Relaxed structures: CoNi3Ge2Si2

Biaxial strain was applied to CoNi3Ge2Si2 in the (010) plane. Positive strain is tensile. Indices refer to the conventional cell of the ordered crystal (Pm). The atoms and the rest of the lattice relaxed, so that the only stress is the imposed one.

CoNi3Ge2Si2 (Pm), relaxed in PBE (VASP):
{"group": "Pm", "cell": {"a": 5.366, "b": 3.285, "c": 5.824, "beta": 90.15}, "sites": [["Co", "1a", 0.5171, 0, 0.3105], ["Ge", "1a", 0.1902, 0, 0.5757], ["Ge", "1b", 0.3169, 0.5, 0.0794], ["Ni", "1a", 0.996, 0, 0.19], ["Ni", "1b", 0.5081, 0.5, 0.6919], ["Ni", "1b", 0.9825, 0.5, 0.8097], ["Si", "1a", 0.6831, 0, 0.9267], ["Si", "1b", 0.8061, 0.5, 0.416]]}

CoNi3Ge2Si2 (Pm), -0.8% biaxial strain in the (010) plane, relaxed in PBE (VASP):
{"group": "Pm", "cell": {"a": 5.323, "b": 3.327, "c": 5.777, "beta": 90.15}, "sites": [["Co", "1a", 0.5175, 0, 0.3107], ["Ge", "1a", 0.1893, 0, 0.5783], ["Ge", "1b", 0.3178, 0.5, 0.0819], ["Ni", "1a", 0.9971, 0, 0.1899], ["Ni", "1b", 0.507, 0.5, 0.6914], ["Ni", "1b", 0.9823, 0.5, 0.81], ["Si", "1a", 0.6824, 0, 0.9243], ["Si", "1b", 0.8066, 0.5, 0.4135]]}

CoNi3Ge2Si2 (Pm), +0.8% biaxial strain in the (010) plane, relaxed in PBE (VASP):
{"group": "Pm", "cell": {"a": 5.409, "b": 3.242, "c": 5.87, "beta": 90.15}, "sites": [["Co", "1a", 0.5168, 0, 0.3102], ["Ge", "1a", 0.191, 0, 0.5732], ["Ge", "1b", 0.3161, 0.5, 0.0769], ["Ni", "1a", 0.9949, 0, 0.1901], ["Ni", "1b", 0.5092, 0.5, 0.6926], ["Ni", "1b", 0.9826, 0.5, 0.8095], ["Si", "1a", 0.6838, 0, 0.9289], ["Si", "1b", 0.8056, 0.5, 0.4185]]}

CoNi3Ge2Si2 (Pm), +1.6% biaxial strain in the (010) plane, relaxed in PBE (VASP):
{"group": "Pm", "cell": {"a": 5.452, "b": 3.203, "c": 5.917, "beta": 90.15}, "sites": [["Co", "1a", 0.5165, 0, 0.31], ["Ge", "1a", 0.1918, 0, 0.571], ["Ge", "1b", 0.3153, 0.5, 0.0748], ["Ni", "1a", 0.9938, 0, 0.1902], ["Ni", "1b", 0.5103, 0.5, 0.6931], ["Ni", "1b", 0.9827, 0.5, 0.8093], ["Si", "1a", 0.6844, 0, 0.9309], ["Si", "1b", 0.8051, 0.5, 0.4207]]}

CoNi3Ge2Si2 (Pm), +1.6% biaxial strain in the (010) plane, other dimensions held, relaxed in PBE (VASP):
{"group": "Pm", "cell": {"a": 5.452, "b": 3.285, "c": 5.917, "beta": 90.15}, "sites": [["Co", "1a", 0.5163, 0, 0.3094], ["Ge", "1a", 0.1922, 0, 0.5737], ["Ge", "1b", 0.3153, 0.5, 0.0776], ["Ni", "1a", 0.9935, 0, 0.1912], ["Ni", "1b", 0.5106, 0.5, 0.6934], ["Ni", "1b", 0.9832, 0.5, 0.8086], ["Si", "1a", 0.6847, 0, 0.9285], ["Si", "1b", 0.804, 0.5, 0.4175]]}
